Relaxed structures: WMo2VTe8

In WMo2VTe8, one W atom in 4 was replaced by Cr, Nb or Sb. All runs used one cell of 48 atoms, in which the atoms and the lattice relaxed.

Cr substituting for W in WMo2VTe8 (P-6m2), 1 in 4, spin-polarized, relaxed in r2SCAN+rVV10:
{"group": "P-6m2", "cell": {"a": 7.126, "c": 28.177}, "sites": [["Cr", "1b", 0, 0, 0.5], ["Mo", "2h", "1/3", "2/3", 0.2498], ["Mo", "6n", 0.3334, 0.1667, 0.2498], ["Te", "2g", 0, 0, 0.1863], ["Te", "2g", 0, 0, 0.313], ["Te", "2h", "1/3", "2/3", 0.0619], ["Te", "2h", "1/3", "2/3", 0.4366], ["Te", "6n", 0.0001, 0.5, 0.1863], ["Te", "6n", 0.3287, 0.1643, 0.4372], ["Te", "6n", 0.3333, 0.1667, 0.0619], ["Te", "6n", 0.5001, 0.0002, 0.3132], ["V", "1a", 0, 0, 0], ["V", "3j", 0.5, 0, 0], ["W", "3k", 0.0002, 0.5001, 0.5]]}

Cr substituting for W in WMo2VTe8 (P-6m2), 1 in 4, spin-polarized, relaxed in rVV10:
{"group": "P-6m2", "cell": {"a": 7.221, "c": 28.228}, "sites": [["Cr", "1b", 0, 0, 0.5], ["Mo", "2h", "1/3", "2/3", 0.25], ["Mo", "6n", 0.3334, 0.1667, 0.2499], ["Te", "2g", 0, 0, 0.1853], ["Te", "2g", 0, 0, 0.3142], ["Te", "2h", "1/3", "2/3", 0.0626], ["Te", "2h", "1/3", "2/3", 0.4347], ["Te", "6n", 0.0002, 0.5001, 0.1854], ["Te", "6n", 0.3258, 0.1629, 0.4371], ["Te", "6n", 0.3333, 0.1667, 0.0626], ["Te", "6n", 0.5002, 0.0004, 0.3144], ["V", "1a", 0, 0, 0], ["V", "3j", 0, 0.5, 0], ["W", "3k", 0.0037, 0.5019, 0.5]]}

Nb substituting for W in WMo2VTe8 (P-6m2), 1 in 4, spin-polarized, relaxed in r2SCAN+rVV10:
{"group": "P-6m2", "cell": {"a": 7.13, "c": 28.185}, "sites": [["Mo", "2h", "1/3", "2/3", 0.2496], ["Mo", "6n", 0.3336, 0.1668, 0.2497], ["Nb", "1b", 0, 0, 0.5], ["Te", "2g", 0, 0, 0.1864], ["Te", "2g", 0, 0, 0.313], ["Te", "2h", "1/3", "2/3", 0.0619], ["Te", "2h", "1/3", "2/3", 0.4395], ["Te", "6n", 0.0003, 0.5002, 0.3131], ["Te", "6n", 0.3333, 0.1667, 0.0619], ["Te", "6n", 0.3361, 0.1681, 0.4345], ["Te", "6n", 0.5001, 0.0001, 0.1863], ["V", "1a", 0, 0, 0], ["V", "3j", 0, 0.5, 0], ["W", "3k", 0.5085, 0.0169, 0.5]]}

Nb substituting for W in WMo2VTe8 (P-6m2), 1 in 4, spin-polarized, relaxed in rVV10:
{"group": "P-6m2", "cell": {"a": 7.243, "c": 28.163}, "sites": [["Mo", "2h", "1/3", "2/3", 0.249], ["Mo", "6n", 0.3336, 0.1668, 0.2491], ["Nb", "1b", 0, 0, 0.5], ["Te", "2g", 0, 0, 0.1847], ["Te", "2g", 0, 0, 0.3135], ["Te", "2h", "1/3", "2/3", 0.0626], ["Te", "2h", "1/3", "2/3", 0.4379], ["Te", "6n", 0.0003, 0.5002, 0.3136], ["Te", "6n", 0.3333, 0.1667, 0.0626], ["Te", "6n", 0.3359, 0.1679, 0.4336], ["Te", "6n", 0.5001, 0.0001, 0.1846], ["V", "1a", 0, 0, 0], ["V", "3j", 0.5, 0, 0], ["W", "3k", 0.507, 0.0139, 0.5]]}

Sb substituting for W in WMo2VTe8 (P-6m2), 1 in 4, spin-polarized, relaxed in r2SCAN+rVV10:
{"group": "Amm2", "cell": {"a": 28.765, "b": 7.14, "c": 12.371}, "sites": [["Mo", "4c", 0.2555, 0, 0.8334], ["Mo", "4c", 0.2561, 0, 0.3345], ["Mo", "8f", 0.2557, 0.2498, 0.5833], ["Sb", "2a", 0, 0, 0.9553], ["Te", "4c", 0.0545, 0, 0.3404], ["Te", "4c", 0.0816, 0, 0.7988], ["Te", "4c", 0.1933, 0, 0.5003], ["Te", "4c", 0.1936, 0, 0.0002], ["Te", "4c", 0.3177, 0, 0.9999], ["Te", "4c", 0.318, 0, 0.5008], ["Te", "4c", 0.4395, 0, 0.3338], ["Te", "4c", 0.4395, 0, 0.8338], ["Te", "8f", 0.0655, 0.2491, 0.5927], ["Te", "8f", 0.1941, 0.2475, 0.2502], ["Te", "8f", 0.3178, 0.2497, 0.7502], ["Te", "8f", 0.4395, 0.25, 0.0838], ["V", "2b", 0.5, 0, 0.0004], ["V", "2b", 0.5, 0, 0.5004], ["V", "4e", 0.5, 0.25, 0.2504], ["W", "2a", 0, 0, 0.5301], ["W", "4d", 0, 0.1933, 0.7507]]}

Sb substituting for W in WMo2VTe8 (P-6m2), 1 in 4, spin-polarized, relaxed in rVV10:
{"group": "Amm2", "cell": {"a": 28.864, "b": 7.24, "c": 12.554}, "sites": [["Mo", "4c", 0.2558, 0, 0.8323], ["Mo", "4c", 0.2564, 0, 0.3335], ["Mo", "8f", 0.256, 0.2497, 0.5822], ["Sb", "2a", 0, 0, 0.9615], ["Te", "4c", 0.0551, 0, 0.3446], ["Te", "4c", 0.0831, 0, 0.8044], ["Te", "4c", 0.1926, 0, 0.4992], ["Te", "4c", 0.193, 0, 0.9992], ["Te", "4c", 0.3189, 0, 0.9987], ["Te", "4c", 0.3193, 0, 0.4997], ["Te", "4c", 0.4389, 0, 0.8317], ["Te", "4c", 0.4389, 0, 0.3317], ["Te", "8f", 0.0672, 0.249, 0.5966], ["Te", "8f", 0.1936, 0.2472, 0.2491], ["Te", "8f", 0.319, 0.2497, 0.749], ["Te", "8f", 0.4389, 0.25, 0.0817], ["V", "2b", 0.5, 0, 0.4983], ["V", "2b", 0.5, 0, 0.9983], ["V", "4e", 0.5, 0.25, 0.7483], ["W", "2a", 0, 0, 0.5353], ["W", "4d", 0, 0.1902, 0.7535]]}
